Zr2InB2 (Cmmm)

This crystal was modelled from Ti2InB2 (Cmmm) by replacing Ti by Zr.

How was it computed?
r2SCAN: meta-GGA DFT (our DFT code), gave the structure
HSE06: hybrid DFT (our DFT code), relaxed for itself

Computing times, on virtual CPUs of a shared Intel Xeon server
Method | k-points | One run
r2SCAN (our DFT code) | 11×11×11 | 2.2 min on 1 CPU
r2SCAN-L (VASP) | 11×11×11 | not given
r2SCAN+SOC (our DFT code) | 11×11×11 | 3.2 min on 1 CPU
HSE06 (our DFT code) | 9×9×9 | 55 s on 6 CPUs
One run is the wall time to compute the 5-atom cell from scratch, at fixed geometry with those k-points, plus any analysis of its bands, orbitals and charges, which differs between methods.

The plasma energy is the unscreened one, from the bands' slopes on the Fermi surface, which was sampled on a fine grid of its own, and not on the k-mesh. It is not the plasmon's energy, which is shifted by transitions between bands. Among metals that have been measured, Drude fits to optical data mostly come within 10% of such values for simple and noble metals. They are up to about 40% lower for transition metals and their compounds, and lower still for strongly correlated ones. The mean over directions is a root mean square. The product ρλ of resistivity and mean free path follows from the Fermi surface alone, which was sampled on a fine grid of its own, and not on the k-mesh. It assumes one mean free path λ for all electrons, and gives neither ρ nor λ by itself. The smaller it is, the less resistivity a thin film's or wire's surfaces add. As a guide to real films it is rough: among metals that have been measured, fits to resistivity against thickness match it for some, and are larger for most, at times tenfold. The mean over directions is a harmonic one. HSE06 tends to make a metal's bands too wide and its moments too large, so a GGA is often nearer to measurement.

Where are the atoms?
The crystal is orthorhombic (Cmmm). Its primitive cell in extended XYZ format, in Å:
5
Lattice="3.1387 0 0 0 0 3.4078 1.5694 -7.1762 0" pbc="T T T"
B 1.569 -3.249 1.704
B 3.139 -3.927 1.704
Zr 1.569 -4.992 0
Zr 3.139 -2.184 0
In 1.569 0 1.704

What does the calculation predict?
Formation energy (eV/atom): r2SCAN gives −0.744, HSE06 gives −0.760
Volume per atom (Å³): r2SCAN gives 15.35, HSE06 gives 15.19
Drude plasma energy (mean over directions), in eV: r2SCAN gives 4.22
Resistivity times mean free path, ρλ (mean over directions), in 10⁻¹⁶ Ω m²: r2SCAN gives 16.8

It has no band gap in r2SCAN, and the states at the Fermi level are mainly Zr d. It has none in HSE06 either.

What is known of its stability?
At 0 K, PBEsol in our DFT code finds an imaginary vibration in a supercell of 320 atoms, which may only come from too few k-points, though HSE06 finds no imaginary vibration at the zone centre.